Orthorhombic Li3NiC4 from first principles

This crystal was derived from Sc3NiC4 (Immm) by replacing Sc by Li.

How was it computed?
We optimised the atoms and lattice with plane-wave PBEsol in VASP, keeping the symmetry. For comparison we relaxed it with the machine-learned potential PET-OMat-S.

Computing times, on virtual CPUs of a shared server
Method | k-points | One run
PBEsol (VASP) | 12×12×12 | 2.7 min on 2 CPUs
PET-OMat-S | n/a | under 1 s on 1 CPU
One run is the wall time to compute the 8-atom cell from scratch, at fixed geometry with those k-points, plus any analysis of its bands, orbitals and charges, which differs between methods.

The density of states is a broadened average over interpolated bands, and can be 20% or more from the value at the Fermi level itself. The properties listed below are for a state with no moment on Ni. The formation energy's elemental references include diamond-cubic C.

What does the calculation predict?
Property | Method and value
Formation energy (eV/atom) | PBEsol gives 0.195, PET-OMat-S gives 0.126
Volume per atom (Å³) | PBEsol gives 9.86, PET-OMat-S gives 10.12
Bulk modulus (GPa) | PET-OMat-S gives 69
Density of states at E_F (states/eV per atom) | PBEsol gives 0.13

It has no band gap in PBEsol, and the states at the Fermi level are mainly Ni d and C p.

What is known of its stability?
At 0 K, PET-OMat-S finds no imaginary vibration in a supercell of 32 atoms. In PBEsol it is unstable against its elements.

Where are the atoms?
data_Li3NiC4
_symmetry_space_group_name_H-M 'Immm'
_symmetry_Int_Tables_number 71
_cell_length_a 3.417
_cell_length_b 4.21
_cell_length_c 10.966
_cell_angle_alpha 90
_cell_angle_beta 90
_cell_angle_gamma 90
loop_
_atom_site_label
_atom_site_fract_x
_atom_site_fract_y
_atom_site_fract_z
C1 0 0.3483 0.1163
Li1 0.5 0 0.1835
Li2 0 0 0.5
Ni1 0 0 0